Relaxed structures: WCoFe6

In WCoFe6, every W atom was replaced by Cr or Mo. Each began in the structure of WCoFe6, and the atoms and the lattice relaxed within its symmetry.

WCoFe6 (Fmmm), spin-polarized, relaxed in LDA (doubtful):
{"group": "Fmmm", "cell": {"a": 4.91, "b": 6.805, "c": 9.925}, "sites": [["Co", "4b", 0, 0, 0.5], ["Fe", "8i", 0, 0, 0.262], ["Fe", "16j", 0.25, 0.25, 0.1335], ["W", "4a", 0, 0, 0]]}

CrCoFe6 (I4/mmm), spin-polarized, relaxed in LDA (doubtful):
{"group": "I4/mmm", "cell": {"a": 3.888, "c": 11.079}, "sites": [["Co", "2b", 0, 0, 0.5], ["Cr", "2a", 0, 0, 0], ["Fe", "4e", 0, 0, 0.2504], ["Fe", "8g", 0, 0.5, 0.1252]]}

CrCoFe6 (I4/mmm), spin-polarized, relaxed in r2SCAN (doubtful):
{"group": "I4/mmm", "cell": {"a": 4.041, "c": 11.562}, "sites": [["Co", "2b", 0, 0, 0.5], ["Cr", "2a", 0, 0, 0], ["Fe", "4e", 0, 0, 0.2501], ["Fe", "8g", 0, 0.5, 0.1269]]}
